Relaxed structures: MgTiF6

In MgTiF6, every Ti atom was replaced by Zr, Sn or Hf. Each began in the structure of MgTiF6, and the atoms and the lattice relaxed within its symmetry.

MgTiF6 (C2/m), relaxed in r2SCAN (our DFT code):
{"group": "C2/m", "cell": {"a": 9.22, "b": 5.437, "c": 5.32, "beta": 125.24}, "sites": [["F", "4i", 0.2425, 0.5, 0.8173], ["F", "8j", 0.0374, 0.2572, 0.2948], ["Mg", "2a", 0, 0, 0], ["Ti", "2d", 0, 0.5, 0.5]]}

MgTiF6 (C2/m), relaxed in PBEsol (our DFT code):
{"group": "C2/m", "cell": {"a": 9.429, "b": 5.448, "c": 5.444, "beta": 125.26}, "sites": [["F", "4i", 0.2422, 0.5, 0.7562], ["F", "8j", 0.007, 0.2578, 0.2648], ["Mg", "2a", 0, 0, 0], ["Ti", "2d", 0, 0.5, 0.5]]}

MgTiF6 (C2/m), relaxed in WC (GPAW):
{"group": "C2/m", "cell": {"a": 9.261, "b": 5.446, "c": 5.344, "beta": 125.23}, "sites": [["F", "4i", 0.2423, 0.5, 0.6724], ["F", "8j", 0.0349, 0.2574, 0.7773], ["Mg", "2a", 0, 0, 0], ["Ti", "2d", 0, 0.5, 0.5]]}

MgTiF6 (C2/m), relaxed in r2SCAN+D3(BJ)-ATM (our DFT code):
{"group": "C2/m", "cell": {"a": 9.12, "b": 5.43, "c": 5.257, "beta": 125.15}, "sites": [["F", "4i", 0.2426, 0.5, 0.6531], ["F", "8j", 0.0446, 0.257, 0.7874], ["Mg", "2a", 0, 0, 0], ["Ti", "2d", 0, 0.5, 0.5]]}

MgTiF6 (C2/m), relaxed in rev-vdW-DF2 (CP2K):
{"group": "C2/m", "cell": {"a": 9.241, "b": 5.517, "c": 5.335, "beta": 125.06}, "sites": [["F", "4i", 0.2409, 0.5, 0.6497], ["F", "8j", 0.0449, 0.2588, 0.7859], ["Mg", "2a", 0, 0, 0], ["Ti", "2d", 0, 0.5, 0.5]]}

MgZrF6 (C2/m), relaxed in r2SCAN (our DFT code) (doubtful: the cell's symmetry or starting geometry may have kept it from a lower structure):
{"group": "C2/m", "cell": {"a": 9.768, "b": 5.643, "c": 5.64, "beta": 125.27}, "sites": [["F", "4i", 0.2479, 0, 0.2368], ["F", "8j", 0.0055, 0.2479, 0.2534], ["Mg", "2a", 0, 0, 0], ["Zr", "2d", 0, 0.5, 0.5]]}

MgZrF6 (C2/m), relaxed in PBEsol (our DFT code):
{"group": "C2/m", "cell": {"a": 9.781, "b": 5.649, "c": 5.647, "beta": 125.26}, "sites": [["F", "4i", 0.2488, 0, 0.239], ["F", "8j", 0.0049, 0.2488, 0.2537], ["Mg", "2a", 0, 0, 0], ["Zr", "2d", 0, 0.5, 0.5]]}

MgZrF6 (C2/m), relaxed in WC (GPAW):
{"group": "C2/m", "cell": {"a": 9.749, "b": 5.632, "c": 5.629, "beta": 125.25}, "sites": [["F", "4i", 0.2491, 0, 0.2368], ["F", "8j", 0.0062, 0.2491, 0.2553], ["Mg", "2a", 0, 0, 0], ["Zr", "2d", 0, 0.5, 0.5]]}

MgZrF6 (C2/m), relaxed in rev-vdW-DF2 (CP2K):
{"group": "C2/m", "cell": {"a": 9.883, "b": 5.718, "c": 5.709, "beta": 125.23}, "sites": [["F", "4i", 0.2494, 0, 0.2675], ["F", "8j", 0.0089, 0.2495, 0.7593], ["Mg", "2a", 0, 0, 0], ["Zr", "2d", 0, 0.5, 0.5]]}

MgSnF6 (C2/m), relaxed in PBEsol (our DFT code) (doubtful: two programs disagree under PBEsol):
{"group": "C2/m", "cell": {"a": 9.4, "b": 5.591, "c": 5.427, "beta": 125.2}, "sites": [["F", "4i", 0.2489, 0.5, 0.8407], ["F", "8j", 0.0461, 0.2507, 0.2968], ["Mg", "2a", 0, 0, 0], ["Sn", "2d", 0, 0.5, 0.5]]}

MgSnF6 (C2/m), relaxed in WC (GPAW):
{"group": "C2/m", "cell": {"a": 9.309, "b": 5.58, "c": 5.368, "beta": 125.14}, "sites": [["F", "4i", 0.2486, 0.5, 0.8515], ["F", "8j", 0.0515, 0.2509, 0.3024], ["Mg", "2a", 0, 0, 0], ["Sn", "2d", 0, 0.5, 0.5]]}

MgSnF6 (C2/m), relaxed in rev-vdW-DF2 (CP2K):
{"group": "C2/m", "cell": {"a": 9.302, "b": 5.681, "c": 5.343, "beta": 124.94}, "sites": [["F", "4i", 0.2488, 0.5, 0.622], ["F", "8j", 0.0629, 0.2508, 0.8124], ["Mg", "2a", 0, 0, 0], ["Sn", "2d", 0, 0.5, 0.5]]}

MgHfF6 (C2/m), relaxed in PBEsol (our DFT code):
{"group": "C2/m", "cell": {"a": 9.756, "b": 5.635, "c": 5.633, "beta": 125.26}, "sites": [["F", "4i", 0.2493, 0, 0.2393], ["F", "8j", 0.005, 0.2493, 0.2542], ["Hf", "2d", 0, 0.5, 0.5], ["Mg", "2a", 0, 0, 0]]}

MgHfF6 (C2/m), relaxed in WC (GPAW):
{"group": "C2/m", "cell": {"a": 9.749, "b": 5.633, "c": 5.63, "beta": 125.26}, "sites": [["F", "4i", 0.2489, 0, 0.2359], ["F", "8j", 0.0065, 0.2489, 0.2555], ["Hf", "2d", 0, 0.5, 0.5], ["Mg", "2a", 0, 0, 0]]}

MgHfF6 (C2/m), relaxed in r2SCAN+D3(BJ)-ATM (our DFT code):
{"group": "C2/m", "cell": {"a": 9.489, "b": 5.617, "c": 5.474, "beta": 125.2}, "sites": [["F", "4i", 0.2484, 0, 0.1681], ["F", "8j", 0.04, 0.2485, 0.2881], ["Hf", "2d", 0, 0.5, 0.5], ["Mg", "2a", 0, 0, 0]]}

MgHfF6 (C2/m), relaxed in rev-vdW-DF2 (CP2K):
{"group": "C2/m", "cell": {"a": 9.746, "b": 5.666, "c": 5.627, "beta": 125.21}, "sites": [["F", "4i", 0.2485, 0.5, 0.7096], ["F", "8j", 0.0195, 0.2516, 0.7681], ["Hf", "2d", 0, 0.5, 0.5], ["Mg", "2a", 0, 0, 0]]}

MgHfF6 (C2/m), held on the lattice of MgTiF6, relaxed in r2SCAN (our DFT code):
{"group": "C2/m", "cell": {"a": 9.22, "b": 5.437, "c": 5.32, "beta": 125.24}, "sites": [["F", "4i", 0.2486, 0, 0.1265], ["F", "8j", 0.0619, 0.2461, 0.3087], ["Hf", "2d", 0, 0.5, 0.5], ["Mg", "2a", 0, 0, 0]]}

MgHfF6 (C2/m), held on the lattice of MgTiF6, relaxed in PBEsol (our DFT code):
{"group": "C2/m", "cell": {"a": 9.43, "b": 5.448, "c": 5.444, "beta": 125.26}, "sites": [["F", "4i", 0.2497, 0, 0.1514], ["F", "8j", 0.0509, 0.2465, 0.2989], ["Hf", "2d", 0, 0.5, 0.5], ["Mg", "2a", 0, 0, 0]]}

MgHfF6 (C2/m), held on the lattice of MgTiF6, relaxed in WC (GPAW):
{"group": "C2/m", "cell": {"a": 9.237, "b": 5.446, "c": 5.33, "beta": 125.23}, "sites": [["F", "4i", 0.249, 0, 0.1267], ["F", "8j", 0.0622, 0.2462, 0.3094], ["Hf", "2d", 0, 0.5, 0.5], ["Mg", "2a", 0, 0, 0]]}

MgHfF6 (C2/m), held on the lattice of MgTiF6, relaxed in rev-vdW-DF2 (CP2K):
{"group": "C2/m", "cell": {"a": 9.228, "b": 5.519, "c": 5.327, "beta": 125.02}, "sites": [["F", "4i", 0.2484, 0.5, 0.6195], ["F", "8j", 0.0644, 0.2495, 0.8138], ["Hf", "2d", 0, 0.5, 0.5], ["Mg", "2a", 0, 0, 0]]}
